Tetragonal MgAu4In2 from first principles

This crystal was built from CaAu4Ag2 (I4/mmm) by replacing Ag by In, then replacing Ca by Mg.

Structure relaxed by r2SCAN in the program VASP. Relaxed separately: PBEsol (VASP), the machine-learned potential PET-MAD-S 1.6 and N12 (VASP).

Computing times, on virtual CPUs of a shared Intel Xeon server
Method | k-points | One run
r2SCAN (VASP) | 8×8×8 | 3.8 min on 2 CPUs
PBEsol (VASP) | 8×8×8 | 1.9 min on 1 CPU
N12 (VASP) | 8×8×8 | 2.1 min on 1 CPU
HSE06 (VASP) | 6×6×6 | 12 min on 16 CPUs
PET-MAD-S 1.6 | n/a | under 1 s on 1 CPU
One run is the wall time to compute the 7-atom cell from scratch, at fixed geometry with those k-points, plus any analysis of its bands, orbitals and charges, which differs between methods. HSE06 (VASP) takes its exact exchange from every second k-point along each axis.

A machine-learned potential finds that this structure, once disturbed, distorts and gains at least 78 meV per atom. N12 is a nonseparable gradient functional of the Minnesota family, fitted to molecules and solids. The density of states is a broadened average over interpolated bands, and can be 20% or more from the value at the Fermi level itself.

{"space_group": "I4/mmm (No. 139)", "abc_angstrom": [6.763, 6.763, 6.23], "angles": [90, 90, 90], "sites": [["Mg", "2a", 0, 0, 0], ["In", "4d", 0, 0.5, 0.25], ["Au", "8h", 0.2881, 0.2881, 0]]}

Method | Formation energy (eV/atom) | Volume per atom (Å³) | Density of states at E_F (states/eV per atom)
r2SCAN | −0.227 | 20.36 | 0.31
PBEsol | −0.201 | 19.65 | 0.29
PET-MAD-S 1.6 | −0.220 | 20.51 | n/a
N12 | −0.124 | 19.91 | 0.28

It has no band gap in r2SCAN, and the states at the Fermi level are mainly Au d, Au p and Au s. It has none in HSE06 either.

At 0 K, PET-MAD-S 1.6 finds it unstable, with imaginary vibration at the zone centre (down to 97i cm⁻¹).